Computed properties of MgCuO2 (Pmc21)

This crystal was modelled from MgZnO2 (Pmc21; itself made from ZnO by substitution) by replacing Zn by Cu.

Method
VASP relaxed the cell in PBEsol, with PBE PAW potentials (O, Mg, Cu), a 520 eV cutoff, Gaussian smearing of 0.1 eV. A copy was also relaxed with the machine-learned potential PET-OMat-S.

Computing times, on virtual CPUs of a shared server
Method | k-points | One run
PBEsol (VASP) | 12×7×7 | 2.7 min on 6 CPUs
PET-OMat-S | n/a | under 1 s on 1 CPU
One run is the wall time to compute the 8-atom cell from scratch, at fixed geometry with those k-points, plus any analysis of its bands, orbitals and charges, which differs between methods.

The density of states is a broadened average over interpolated bands, and can be 20% or more from the value at the Fermi level itself. PBEsol often misses the gap of magnetic compounds like this one. Bulk MgCuO2 was computed with parallel spins. At its relaxed geometry under PBEsol, one antiparallel start ends about 70 meV per magnetic atom higher, and no other order was tried.

Structure
Orthorhombic, Pmc21 (No. 26), with a = 3.312 Å, b = 5.565 Å, c = 5.037 Å
O 2b (1/2, 0.167, 0.108), 2a (0, 0.668, 0.120)
Mg 2b (1/2, 0.176, 0.504)
Cu 2a (0, 0.328, 0.008)

Properties
Formation energy (eV/atom): PBEsol gives −1.517
Spin moment per atom (μB): PBEsol gives 0.25
Volume per atom (Å³): PBEsol gives 11.60, PET-OMat-S gives 12.00
Bulk modulus (GPa): PET-OMat-S gives 123
Density of states at E_F (states/eV per atom): PBEsol gives 0.64

It has no band gap in PBEsol, and the states at the Fermi level are mainly Cu d and O p. Local-orbital PBE in the program CP2K has no result, as it didn't converge within the allowed steps.

Stability
At 0 K, PET-OMat-S finds no imaginary vibration in a supercell of 32 atoms.